Relaxed structures: H2FeSO5

One point defect at a time was put into H2FeSO5: O vacancy (next to 2 H); Fe-on-S antisite; H interstitial. The perfect cell has 36 atoms. Its lattice was held, and the atoms relaxed.

H2FeSO5 (C2/c), spin-polarized, not the ground state, relaxed in PBEsol (Quantum ESPRESSO):
{"group": "C2/c", "cell": {"a": 6.8, "b": 7.799, "c": 7.581, "beta": 115.62}, "sites": [["Fe", "4c", 0.25, 0.25, 0], ["H", "8f", 0.094, 0.0395, 0.7078], ["O", "4e", 0, 0.1146, 0.75], ["O", "8f", 0.0136, 0.3088, 0.0951], ["O", "8f", 0.1991, 0.4706, 0.8366], ["S", "4e", 0, 0.4157, 0.25]]}

A neutral O vacancy (next to 2 H) in H2FeSO5 (C2/c), 36-atom cell, spin-polarized, not the ground state, relaxed in PBEsol (Quantum ESPRESSO):
{"group": "C2", "cell": {"a": 13.674, "b": 7.799, "c": 6.8, "beta": 91.02}, "sites": [["Fe", "4c", 0.1231, 0.8732, 0.3733], ["Fe", "4c", 0.1266, 0.3702, 0.8681], ["H", "4c", 0.0116, 0.2528, 0.055], ["H", "4c", 0.0211, 0.6577, 0.6147], ["H", "4c", 0.2271, 0.0824, 0.138], ["H", "4c", 0.2302, 0.5827, 0.632], ["O", "2b", 0, 0.7333, 0.5], ["O", "4c", 0.0426, 0.586, 0.8434], ["O", "4c", 0.0449, 0.0905, 0.3458], ["O", "4c", 0.077, 0.3106, 0.5918], ["O", "4c", 0.0781, 0.8056, 0.0904], ["O", "4c", 0.1732, 0.4328, 0.1516], ["O", "4c", 0.1745, 0.9258, 0.6578], ["O", "4c", 0.2024, 0.1482, 0.9062], ["O", "4c", 0.2069, 0.6512, 0.4014], ["O", "4c", 0.2497, 0.0076, 0.2521], ["S", "2a", 0, 0.7004, 0], ["S", "2b", 0, 0.2011, 0.5], ["S", "4c", 0.2493, 0.0361, 0.7522]]}

A neutral Fe-on-S antisite in H2FeSO5 (C2/c), 36-atom cell, spin-polarized, not the ground state, relaxed in PBEsol (Quantum ESPRESSO):
36
Lattice="6.7999 0 -0.0265 0 -7.7991 0 -0.1481 3.8995 -6.8354" pbc="T T T"
Fe 1.634 -1.88 -6.827
O 6.544 -1.436 -6.168
O 3.078 2.379 -6.15
O 1.422 -3.649 -5.822
O 4.775 0.204 -5.762
H 6.494 -4.266 -5.538
H 3.283 -0.305 -5.443
S 2.429 -4.541 -5.157
O 5.753 -4.814 -5.143
O 2.525 -0.915 -5.144
S 5.848 -0.642 -5.129
H 4.995 -4.205 -4.843
H 1.784 -0.366 -4.748
O 3.503 -3.696 -4.524
O 0.055 0.251 -4.438
O 1.734 -5.336 -4.118
O 5.199 -1.521 -4.136
Fe 6.644 -5.78 -3.46
Fe 3.373 -2.065 -3.237
O 1.57 -2.165 -3.091
O 4.75 1.458 -2.836
O 6.269 -4.241 -2.425
O 3.116 -0.219 -2.27
H 5.335 -3.835 -2.196
H 1.576 0.366 -2.017
Fe 0.813 -3.085 -1.712
O 4.213 -2.908 -1.725
S 4.213 0.65 -1.725
O 0.813 0.97 -1.712
H 0.05 0.366 -1.408
H 3.09 -3.835 -1.255
O 5.31 -0.219 -1.181
O 2.157 -4.241 -1.026
O 3.676 -6.341 -0.615
O 0.056 -2.165 -0.334
Fe 5.052 -2.065 -0.214

A neutral H interstitial in H2FeSO5 (C2/c), 36-atom cell, spin-polarized, not the ground state, relaxed in PBEsol (Quantum ESPRESSO):
37
Lattice="6.7999 0 -0.0265 0 -7.7991 0 -0.1481 3.8995 -6.8354" pbc="T T T"
H 5.206 -1.843 -6.805
O 3.053 2.546 -6.351
O 6.083 -1.521 -6.341
O 1.346 -3.616 -5.761
O 4.593 0.281 -5.642
H 6.594 -4.162 -5.477
H 3.077 -0.311 -5.365
O 5.829 -4.76 -5.189
S 2.44 -4.517 -5.229
O 2.364 -0.98 -5.119
S 5.65 -0.609 -5.113
H 5.053 -4.194 -4.865
H 1.534 -0.463 -4.865
O 0.058 0.131 -4.703
O 3.487 -3.667 -4.562
O 1.854 2.347 -4.245
O 5.181 -1.505 -4.06
Fe 0.009 -5.774 -3.483
Fe 3.269 -1.971 -3.351
O 4.913 1.517 -2.898
O 1.381 -2.294 -2.642
O 6.554 -4.082 -2.344
O 3.233 -0.129 -2.286
H 1.74 0.37 -2.091
H 4.998 -3.614 -2.038
S 4.378 0.697 -1.798
O 0.928 0.914 -1.814
S 0.8 -3.226 -1.653
O 4.213 -3.051 -1.728
H 0.177 0.286 -1.553
H 3.444 -3.641 -1.434
O 5.449 -0.206 -1.259
O 1.893 -4.127 -1.121
O 3.928 -6.214 -0.666
O 0.182 -2.493 -0.532
Fe 1.796 -5.879 -0.11
Fe 5.089 -1.895 -0.081
